Computed properties of Al2ScZn (F-43m)

This crystal was modelled from Mg2ScZn (F-43m) by replacing Mg by Al.

How was it computed?
r2SCAN: meta-GGA DFT (our DFT code), gave the structure
PBEsol: plane-wave DFT (our DFT code), relaxed for itself

Computing times, on virtual CPUs of a shared AMD EPYC server
Method | k-points | One run
r2SCAN (our DFT code) | 10×10×10 | 22 s on 1 CPU
PBEsol (our DFT code) | 10×10×10 | 11 s on 1 CPU
MS2 (GPAW) | 10×10×10 | not given
HSE06 (our DFT code) | 8×8×8 | 37 s on 2 CPUs
HISS+SOC (our DFT code) | 8×8×8 | 1.8 min on 8 CPUs
One run is the wall time to compute the 4-atom cell from scratch, at fixed geometry with those k-points, plus any analysis of its bands, orbitals and charges, which differs between methods.

A machine-learned potential finds that this structure, once disturbed, distorts and gains at least 200 meV per atom. The plasma energy is the unscreened one, from the bands' slopes on the Fermi surface, which was sampled on a fine grid of its own, and not on the k-mesh. It is not the plasmon's energy, which is shifted by transitions between bands. Among metals that have been measured, Drude fits to optical data mostly come within 10% of such values for simple and noble metals. They are up to about 40% lower for transition metals and their compounds, and lower still for strongly correlated ones. The product ρλ of resistivity and mean free path follows from the Fermi surface alone, which was sampled on a fine grid of its own, and not on the k-mesh. It assumes one mean free path λ for all electrons, and gives neither ρ nor λ by itself. The smaller it is, the less resistivity a thin film's or wire's surfaces add. As a guide to real films it is rough: among metals that have been measured, fits to resistivity against thickness match it for some, and are larger for most, at times tenfold.

Where are the atoms?
Cubic, F-43m (No. 216), with a = 6.477 Å
Al 4b (0, 0, 1/2), 4c (1/4, 1/4, 1/4)
Sc 4a (0, 0, 0)
Zn 4d (1/4, 1/4, 3/4)

What does the calculation predict?
Property | Method and value
Formation energy (eV/atom) | r2SCAN gives −0.165, PBEsol gives −0.165
Volume per atom (Å³) | r2SCAN gives 16.99, PBEsol gives 16.84
Drude plasma energy (mean over directions), in eV | r2SCAN gives 7.04, PBEsol gives 6.87
Resistivity times mean free path, ρλ (mean over directions), in 10⁻¹⁶ Ω m² | r2SCAN gives 7.5, PBEsol gives 7.4

It has no band gap in r2SCAN, and the states at the Fermi level are mainly Sc d and Al p. It has none in HSE06 or HISS+SOC either.

What is known of its stability?
At 0 K, PBEsol finds it unstable against strain.